Triclinic B3C6PN2 from first principles

B3C6PN2 was derived from BC2N (Pmm2) by replacing 33.3% of the N by P in an ordered pattern.

We optimised the atoms and lattice with plane-wave PBEsol. We then ran the hybrid HSE03 on the result. For comparison we relaxed it with the machine-learned potential PET-OMAD-S.

Computing times, on virtual CPUs of a shared Intel Xeon (Granite Rapids) server
Method | k-points | One run
PBEsol | 8×7×5 | 1.7 min on 1 CPU
r2SCAN | 8×7×5 | 1.7 min on 1 CPU
HSE03 | 5×4×3 | 2.5 min on 1 CPU
PET-OMAD-S | n/a | under 1 s on 1 CPU
One run is the wall time to compute the 12-atom cell from scratch, at fixed geometry with those k-points, plus any analysis of its bands, orbitals and charges, which differs between methods.

The formation energy's elemental references include diamond-cubic C and orthorhombic P.

The crystal is triclinic, P1 (No. 1), with a = 3.741 Å, b = 4.590 Å, c = 5.322 Å, α = 72.8°, β = 89.6°, γ = 66.2°. Its sites are B (0.350, 0.743, 0.152), (0.724, 0.121, 0.778), (0.038, 0.413, 0.458); C (0.959, 0.088, 0.051), (0.292, 0.422, 0.704), (0.617, 0.755, 0.377), (0.086, 0.384, 0.970), (0.350, 0.754, 0.602), (0.703, 0.083, 0.290); P (0.626, 0.751, 0.875); N (0.955, 0.087, 0.525), (0.302, 0.398, 0.218).

Property | PBEsol | HSE03 | PET-OMAD-S
Band gap (eV) | 1.60 | 2.56 | n/a
Formation energy (eV/atom) | 0.012 | n/a | −0.007
Volume per atom (Å³) | 6.60 | n/a | 6.60
Mean static permittivity | 7.6 | n/a | n/a
Bulk modulus (GPa) | 335 | n/a | 323

In PBEsol the gap is indirect; the valence edge is mainly C p and B p; the conduction edge is mainly B p, C p and N s.

At 0 K, PBEsol finds no imaginary vibration at the zone centre. Its PBEsol energy of mixing from BC2N and BC2P in the Pmm2 structure is +111 meV/atom.